Relaxed structures: GaNiO3

In GaNiO3, every Ga atom was replaced by Sc or In. Each began in the structure of GaNiO3, and the atoms and the lattice relaxed within its symmetry.

ScNiO3 (R3), held on the lattice of GaNiO3, spin-polarized, relaxed in PBEsol (VASP) (doubtful):
{"group": "R3", "cell": {"a": 4.947, "c": 13.233}, "sites": [["Ni", "3a", 0, 0, 0.1563], ["Ni", "3a", 0, 0, 0.8429], ["O", "9b", 0.0232, 0.7134, 0.7539], ["O", "9b", 0.0465, 0.3501, 0.9136], ["Sc", "3a", 0, 0, 0.3631], ["Sc", "3a", 0, 0, 0.6351]]}
